Relaxed structures: MoGe2

In MoGe2, one Mo atom in 9 was replaced by Ti, W or Re. All runs used one cell of 27 atoms, in which the atoms and the lattice relaxed.

Ti substituting for Mo in MoGe2 (I4/mmm), 1 in 9, relaxed in PBE (GPAW):
{"group": "I4/mmm", "cell": {"a": 10.014, "c": 8.314}, "sites": [["Ge", "4e", 0, 0, 0.3378], ["Ge", "16m", 0.1678, 0.1678, 0.1617], ["Ge", "16n", 0, 0.3327, 0.3379], ["Mo", "8h", 0.1673, 0.1673, 0.5], ["Mo", "8i", 0, 0.3345, 0], ["Ti", "2a", 0, 0, 0]]}

W substituting for Mo in MoGe2 (I4/mmm), 1 in 9, relaxed in PBE (GPAW):
{"group": "I4/mmm", "cell": {"a": 10.005, "c": 8.285}, "sites": [["Ge", "4e", 0, 0, 0.3383], ["Ge", "16m", 0.1668, 0.1668, 0.162], ["Ge", "16n", 0, 0.3334, 0.3382], ["Mo", "8h", 0.1669, 0.1669, 0.5], ["Mo", "8i", 0, 0.3334, 0], ["W", "2a", 0, 0, 0]]}

Re substituting for Mo in MoGe2 (I4/mmm), 1 in 9, relaxed in PBE (GPAW):
{"group": "I4/mmm", "cell": {"a": 9.986, "c": 8.294}, "sites": [["Ge", "4e", 0, 0, 0.3387], ["Ge", "16m", 0.1668, 0.1668, 0.1622], ["Ge", "16n", 0, 0.3334, 0.3381], ["Mo", "8h", 0.1665, 0.1665, 0.5], ["Mo", "8i", 0, 0.3321, 0], ["Re", "2a", 0, 0, 0]]}
